Relaxed structures: AlBN2

The outermost plane of N on both faces of a (11-20) film of AlBN2 was replaced by P, As or Sb. The film has 24 atoms in its cell. They relaxed, at the in-plane lattice that an earlier step gave it.

A (11-20) film of AlBN2, about 9 Å thick ({110} on the underlying cubic axes), relaxed in PBE (VASP):
24
Lattice="4.9718 0 0 -1.6521 4.6811 0 0 0 20.1651" pbc="T T F"
N -0.548 4.181 6.346
Al 4.095 2.416 6.521
N 2.503 1.593 6.834
B 2.316 0.095 6.911
Al 0.017 0.003 7.788
N 0.182 1.813 7.873
B 1.627 2.302 7.945
N 1.58 4.003 7.91
N -0.705 4.152 9.328
Al 4.134 2.319 9.352
N 2.334 1.713 9.45
B 0.726 4.667 9.457
B 1.553 2.327 10.708
N 1.508 4.054 10.715
N 0.121 1.811 10.837
Al 3.308 4.659 10.813
B 0.801 4.643 12.22
N 2.406 1.663 12.255
N -0.644 4.153 12.292
Al -0.809 2.344 12.377
B 1.49 2.436 13.254
N 1.677 3.934 13.331
Al 4.921 0.075 13.645
N 0.278 1.84 13.819

A (11-20) film of AlBN2, about 9 Å thick ({110} on the underlying cubic axes), with P for the outermost N, relaxed in PBE (VASP):
24
Lattice="4.9718 0 0 -1.6521 4.6811 0 0 0 20.4688" pbc="T T F"
P -0.598 4.344 5.783
Al 4.155 2.221 6.524
B 2.432 0.171 7.084
N 2.518 1.63 7.079
Al -1.641 4.65 7.945
N 0.178 1.813 8.03
N 1.532 4.041 8.148
B 1.622 2.285 8.176
Al 4.11 2.296 9.489
N -0.726 4.131 9.471
N 2.301 1.722 9.611
B 0.726 4.634 9.577
B 1.552 2.293 10.892
N 1.475 4.063 10.858
N 0.1 1.79 10.998
Al 3.284 4.637 10.979
N 2.359 1.701 12.321
B 0.795 4.625 12.292
N -0.648 4.153 12.439
Al -0.815 2.309 12.524
B 1.606 2.512 13.385
N 1.692 3.971 13.389
Al 3.329 4.562 13.945
P 0.229 2.003 14.685

A (11-20) film of AlBN2, about 9 Å thick ({110} on the underlying cubic axes), with As for the outermost N, relaxed in PBE (VASP):
24
Lattice="4.9718 0 0 -1.6521 4.6811 0 0 0 20.4688" pbc="T T F"
As -0.602 4.365 5.625
Al 4.159 2.185 6.491
B 2.458 0.182 7.092
N 2.514 1.634 7.09
Al -1.637 4.647 7.94
N 0.174 1.815 8.025
B 1.617 2.284 8.183
N 1.531 4.045 8.159
Al 4.106 2.295 9.485
N -0.73 4.13 9.471
N 2.296 1.724 9.612
B 0.724 4.633 9.577
B 1.55 2.292 10.892
N 1.47 4.064 10.857
N 0.097 1.79 10.998
Al 3.28 4.635 10.983
N 2.357 1.704 12.31
B 0.791 4.625 12.286
N -0.652 4.156 12.444
Al -0.811 2.307 12.529
B 1.632 2.522 13.376
N 1.688 3.974 13.379
Al 3.333 4.525 13.978
As 0.224 2.025 14.844

A (11-20) film of AlBN2, about 9 Å thick ({110} on the underlying cubic axes), with Sb for the outermost N, relaxed in PBE (VASP):
24
Lattice="4.9718 0 0 -1.6521 4.6811 0 0 0 20.4688" pbc="T T F"
Sb -0.616 4.413 5.34
Al 4.167 2.103 6.434
B 2.496 0.192 7.092
N 2.499 1.639 7.097
Al -1.63 4.646 7.938
N 0.167 1.821 8.018
B 1.612 2.285 8.193
N 1.529 4.051 8.174
Al 4.103 2.295 9.48
N -0.731 4.132 9.47
N 2.291 1.727 9.612
B 0.725 4.633 9.576
B 1.551 2.292 10.892
N 1.465 4.068 10.857
N 0.095 1.791 10.999
Al 3.277 4.636 10.989
N 2.355 1.711 12.295
B 0.786 4.625 12.276
Al -0.804 2.305 12.531
N -0.659 4.162 12.451
B 1.67 2.533 13.376
N 1.673 3.98 13.372
Al 3.34 4.444 14.035
Sb 0.21 2.072 15.129
